Relaxed structures: BaTiO3

A uniaxial stress strained BaTiO3 along [0001]. Positive strain is tensile. The atoms and the rest of the lattice relaxed, so that the only stress is the imposed one.

BaTiO3 (R3m), -0.5% uniaxial strain along [0001], relaxed in PBE (VASP):
{"group": "R3m", "cell": {"a": 5.751, "c": 7.061}, "sites": [["Ba", "3a", 0, 0, 0.0024], ["O", "9b", 0.1705, 0.341, 0.3171], ["Ti", "3a", 0, 0, 0.5174]]}

BaTiO3 (R3m), -1.5% uniaxial strain along [0001], relaxed in PBE (VASP):
{"group": "R3m", "cell": {"a": 5.756, "c": 6.991}, "sites": [["Ba", "3a", 0, 0, 0.9983], ["O", "9b", 0.0074, 0.5037, 0.0155], ["Ti", "3a", 0, 0, 0.4839]]}

BaTiO3 (R3m), -1.5% uniaxial strain along [0001], other dimensions held, relaxed in PBE (VASP):
{"group": "R3m", "cell": {"a": 5.748, "c": 6.991}, "sites": [["Ba", "3a", 0, 0, 0.9985], ["O", "9b", 0.0072, 0.5036, 0.0154], ["Ti", "3a", 0, 0, 0.4842]]}
